Relaxed structures: Mg5ZnO6

One point defect at a time was put into Mg5ZnO6: O vacancy (site 2 of 3); Mg vacancy (site 1 of 2); Mg vacancy (site 2 of 2). The perfect cell has 36 atoms. Its lattice was held, and the atoms relaxed.

A neutral O vacancy (site 2 of 3) in Mg5ZnO6 (P31m), 36-atom cell, relaxed in r2SCAN (VASP):
{"group": "R3", "cell": {"a": 9.812, "c": 15.247}, "sites": [["Mg", "3a", 0, 0, 0.2197], ["Mg", "3a", 0, 0, 0.5547], ["Mg", "3a", 0, 0, 0.8876], ["Mg", "9b", 0.0002, 0.3334, 0.8879], ["Mg", "9b", 0.2217, 0.7778, 0.3871], ["Mg", "9b", 0.2221, 0.7775, 0.0537], ["Mg", "9b", 0.2221, 0.7776, 0.7199], ["O", "3a", 0, 0, 0.0174], ["O", "3a", 0, 0, 0.6843], ["O", "9b", 0.0001, 0.667, 0.0184], ["O", "9b", 0.0001, 0.3331, 0.0175], ["O", "9b", 0.2211, 0.4453, 0.8498], ["O", "9b", 0.2212, 0.4452, 0.1837], ["O", "9b", 0.2212, 0.4453, 0.5171], ["Zn", "9b", 0.0002, 0.6667, 0.8873]]}

A neutral O vacancy (site 2 of 3) in Mg5ZnO6 (P31m), 36-atom cell, relaxed in PBEsol (VASP):
{"group": "R3", "cell": {"a": 9.838, "c": 15.275}, "sites": [["Mg", "3a", 0, 0, 0.2216], ["Mg", "3a", 0, 0, 0.5545], ["Mg", "3a", 0, 0, 0.8857], ["Mg", "9b", 0.0001, 0.3335, 0.5545], ["Mg", "9b", 0.2213, 0.7776, 0.0539], ["Mg", "9b", 0.2216, 0.7775, 0.3864], ["Mg", "9b", 0.2217, 0.7773, 0.7201], ["O", "3a", 0, 0, 0.3515], ["O", "3a", 0, 0, 0.6845], ["O", "9b", 0, 0.3335, 0.3511], ["O", "9b", 0.0001, 0.6665, 0.3512], ["O", "9b", 0.2214, 0.4448, 0.5167], ["O", "9b", 0.2215, 0.1099, 0.1836], ["O", "9b", 0.2216, 0.445, 0.1842], ["Zn", "9b", 0.0001, 0.6665, 0.5539]]}

A neutral Mg vacancy (site 1 of 2) in Mg5ZnO6 (P31m), 36-atom cell, spin-polarized, relaxed in r2SCAN (VASP):
35
Lattice="-4.9062 -2.8326 5.0825 -4.9062 2.8326 -5.0825 0 -5.6652 -5.0825" pbc="T T T"
O -6.362 -3.673 -8.279
O -3.281 -3.805 -8.218
O -4.935 -0.939 -8.218
O -4.889 -4.739 -5.675
O -1.655 -4.721 -5.673
O -6.549 -1.864 -5.675
O -3.284 -1.896 -5.721
O -4.916 0.927 -5.673
O -8.164 -4.713 -5.411
Zn -6.512 -3.76 -5.113
Mg -3.277 -3.767 -5.121
Mg -4.901 -0.955 -5.121
O -5.077 -6.505 -3.128
O -6.523 -3.766 -3.115
O -3.277 -3.759 -3.149
O -8.172 -1.144 -3.128
O -4.893 -0.959 -3.149
O -1.655 -0.956 -3.125
Mg -8.182 -4.724 -2.638
Mg -1.667 -4.683 -2.556
Mg -3.273 -1.89 -2.585
Mg -4.889 0.898 -2.556
Mg -4.884 -4.688 -2.542
Mg -6.502 -1.886 -2.542
O -4.884 -4.699 -0.578
O -6.511 -1.88 -0.578
O -3.276 -1.892 -0.617
Mg -4.936 -6.586 -0.048
Zn -6.551 -3.782 -0.037
Mg -3.265 -3.747 0.029
Mg -8.172 -0.982 -0.048
Mg -4.878 -0.954 0.029
Zn -1.664 -0.961 -0.026
Mg -4.945 -4.719 2.52
Mg -6.559 -1.923 2.52

A neutral Mg vacancy (site 2 of 2) in Mg5ZnO6 (P31m), 36-atom cell, spin-polarized, relaxed in r2SCAN (VASP):
{"group": "R3", "cell": {"a": 9.812, "c": 15.247}, "sites": [["Mg", "3a", 0, 0, 0.55], ["Mg", "3a", 0, 0, 0.8875], ["Mg", "9b", 0.0043, 0.3368, 0.2225], ["Mg", "9b", 0.2198, 0.7783, 0.0515], ["Mg", "9b", 0.2203, 0.1099, 0.0541], ["Mg", "9b", 0.2216, 0.1108, 0.7198], ["O", "3a", 0, 0, 0.0163], ["O", "3a", 0, 0, 0.3688], ["O", "3a", 0, 0, 0.6817], ["O", "9b", 0.0002, 0.3342, 0.3509], ["O", "9b", 0.0006, 0.6649, 0.3511], ["O", "9b", 0.2087, 0.7899, 0.8483], ["O", "9b", 0.22, 0.4448, 0.5167], ["O", "9b", 0.2216, 0.7777, 0.183], ["Zn", "9b", 0.0013, 0.665, 0.2211]]}

A neutral Mg vacancy (site 2 of 2) in Mg5ZnO6 (P31m), 36-atom cell, spin-polarized, relaxed in PBEsol (VASP):
{"group": "R3", "cell": {"a": 9.838, "c": 15.275}, "sites": [["Mg", "3a", 0, 0, 0.2149], ["Mg", "3a", 0, 0, 0.5542], ["Mg", "9b", 0.0035, 0.3358, 0.8891], ["Mg", "9b", 0.219, 0.778, 0.7182], ["Mg", "9b", 0.2204, 0.11, 0.7211], ["Mg", "9b", 0.2213, 0.1107, 0.3857], ["O", "3a", 0, 0, 0.0403], ["O", "3a", 0, 0, 0.3474], ["O", "3a", 0, 0, 0.683], ["O", "9b", 0.0006, 0.3335, 0.351], ["O", "9b", 0.0008, 0.6645, 0.0172], ["O", "9b", 0.2069, 0.7895, 0.515], ["O", "9b", 0.2201, 0.4447, 0.183], ["O", "9b", 0.2201, 0.7778, 0.8502], ["Zn", "9b", 0.0006, 0.664, 0.8877]]}
